Relaxed structures: AlGa

One point defect at a time was put into strained AlGa: Al vacancy; H interstitial. The perfect cell has 32 atoms. Its lattice was held, and the atoms relaxed.

AlGa (R-3m), under -1.5% of biaxial strain in the (0001) plane ({111} on the underlying cubic axes), relaxed in PBEsol:
{"group": "R-3m", "cell": {"a": 2.891, "c": 13.743}, "sites": [["Al", "3b", 0, 0, 0.5], ["Ga", "3a", 0, 0, 0]]}

AlGa (R-3m), under -1.5% of biaxial strain in the (0001) plane ({111} on the underlying cubic axes), relaxed in r2SCAN:
{"group": "R-3m", "cell": {"a": 2.891, "c": 13.464}, "sites": [["Al", "3b", 0, 0, 0.5], ["Ga", "3a", 0, 0, 0]]}

A neutral Al vacancy in AlGa (R-3m), under -1.5% of biaxial strain in the (0001) plane ({111} on the underlying cubic axes), 32-atom cell, relaxed in PBEsol:
{"group": "R-3m", "cell": {"a": 11.564, "c": 13.743}, "sites": [["Al", "9e", 0, 0.5, 0], ["Al", "18f", 0, 0.2483, 0], ["Al", "18h", 0.0828, 0.1655, 0.6692], ["Ga", "3b", 0, 0, 0.5], ["Ga", "9d", 0, 0.5, 0.5], ["Ga", "18g", 0, 0.2488, 0.5], ["Ga", "18h", 0.081, 0.162, 0.1593]]}

A neutral Al vacancy in AlGa (R-3m), under -1.5% of biaxial strain in the (0001) plane ({111} on the underlying cubic axes), 32-atom cell, relaxed in r2SCAN:
{"group": "R-3m", "cell": {"a": 11.564, "c": 13.464}, "sites": [["Al", "9e", 0, 0.5, 0], ["Al", "18f", 0, 0.2495, 0], ["Al", "18h", 0.0825, 0.1649, 0.6698], ["Ga", "3b", 0, 0, 0.5], ["Ga", "9d", 0, 0.5, 0.5], ["Ga", "18g", 0, 0.2482, 0.5], ["Ga", "18h", 0.0809, 0.1618, 0.159]]}

A neutral H interstitial in AlGa (R-3m), under -1.5% of biaxial strain in the (0001) plane ({111} on the underlying cubic axes), 32-atom cell, relaxed in PBEsol:
{"group": "R3m", "cell": {"a": 11.564, "c": 13.743}, "sites": [["Al", "3a", 0, 0, 0.4969], ["Al", "9b", 0.0843, 0.1687, 0.1675], ["Al", "9b", 0.1667, 0.3334, 0.8287], ["Al", "9b", 0.1795, 0.0897, 0.8251], ["Al", "18c", 0.0855, 0.4163, 0.1632], ["Ga", "3a", 0, 0, 0.0122], ["Ga", "9b", 0.0026, 0.5013, 0.9964], ["Ga", "9b", 0.0837, 0.1674, 0.6625], ["Ga", "9b", 0.1682, 0.0841, 0.3306], ["Ga", "18c", 0.0002, 0.2471, 0.9953], ["H", "3a", 0, 0, 0.8578]]}

A neutral H interstitial in AlGa (R-3m), under -1.5% of biaxial strain in the (0001) plane ({111} on the underlying cubic axes), 32-atom cell, relaxed in r2SCAN:
{"group": "R3m", "cell": {"a": 11.564, "c": 13.464}, "sites": [["Al", "3a", 0, 0, 0.4969], ["Al", "9b", 0.0842, 0.1684, 0.1686], ["Al", "9b", 0.1668, 0.3336, 0.8286], ["Al", "9b", 0.1784, 0.0892, 0.8251], ["Al", "18c", 0.0847, 0.4152, 0.1635], ["Ga", "3a", 0, 0, 0.0136], ["Ga", "9b", 0.0029, 0.5015, 0.9972], ["Ga", "9b", 0.0843, 0.1687, 0.6616], ["Ga", "9b", 0.1694, 0.0847, 0.3313], ["Ga", "18c", 0.0004, 0.2461, 0.9953], ["H", "3a", 0, 0, 0.8492]]}
